Relaxed structures: Co3GaAl2In

Biaxial strain was applied to Co3GaAl2In in the (001) plane. Positive strain is tensile. Indices refer to the conventional cell of the ordered crystal (C2/m). The atoms and the rest of the lattice relaxed, so that the only stress is the imposed one.

Co3GaAl2In (C2/m), spin-polarized, relaxed in PBEsol (GPAW):
{"group": "C2/m", "cell": {"a": 5.788, "b": 8.253, "c": 4.888, "beta": 124.3}, "sites": [["Al", "4f", 0.25, 0.25, 0.5], ["Co", "2c", 0, 0, 0.5], ["Co", "4e", 0.25, 0.25, 0], ["Ga", "2a", 0, 0, 0], ["In", "2b", 0, 0.5, 0]]}

Co3GaAl2In (C2/m), -1.5% biaxial strain in the (001) plane, spin-polarized, relaxed in PBEsol (GPAW):
{"group": "C2/m", "cell": {"a": 5.702, "b": 8.129, "c": 4.899, "beta": 123.62}, "sites": [["Al", "4f", 0.25, 0.25, 0.5], ["Co", "2c", 0, 0, 0.5], ["Co", "4e", 0.25, 0.25, 0], ["Ga", "2a", 0, 0, 0], ["In", "2b", 0, 0.5, 0]]}

Co3GaAl2In (C2/m), -3% biaxial strain in the (001) plane, spin-polarized, relaxed in PBEsol (GPAW):
{"group": "C2/m", "cell": {"a": 5.615, "b": 8.005, "c": 4.91, "beta": 122.93}, "sites": [["Al", "4f", 0.25, 0.25, 0.5], ["Co", "2c", 0, 0, 0.5], ["Co", "4e", 0.25, 0.25, 0], ["Ga", "2a", 0, 0, 0], ["In", "2b", 0, 0.5, 0]]}

Co3GaAl2In (C2/m), -4.5% biaxial strain in the (001) plane, spin-polarized, relaxed in PBEsol (GPAW):
{"group": "C2/m", "cell": {"a": 5.528, "b": 7.882, "c": 4.922, "beta": 122.25}, "sites": [["Al", "4f", 0.25, 0.25, 0.5], ["Co", "2c", 0, 0, 0.5], ["Co", "4e", 0.25, 0.25, 0], ["Ga", "2a", 0, 0, 0], ["In", "2b", 0, 0.5, 0]]}

Co3GaAl2In (C2/m), -4.5% biaxial strain in the (001) plane, other dimensions held, spin-polarized, relaxed in PBEsol (GPAW):
{"group": "C2/m", "cell": {"a": 5.528, "b": 7.882, "c": 4.819, "beta": 123.09}, "sites": [["Al", "4f", 0.25, 0.25, 0.5], ["Co", "2c", 0, 0, 0.5], ["Co", "4e", 0.25, 0.25, 0], ["Ga", "2a", 0, 0, 0], ["In", "2b", 0, 0.5, 0]]}
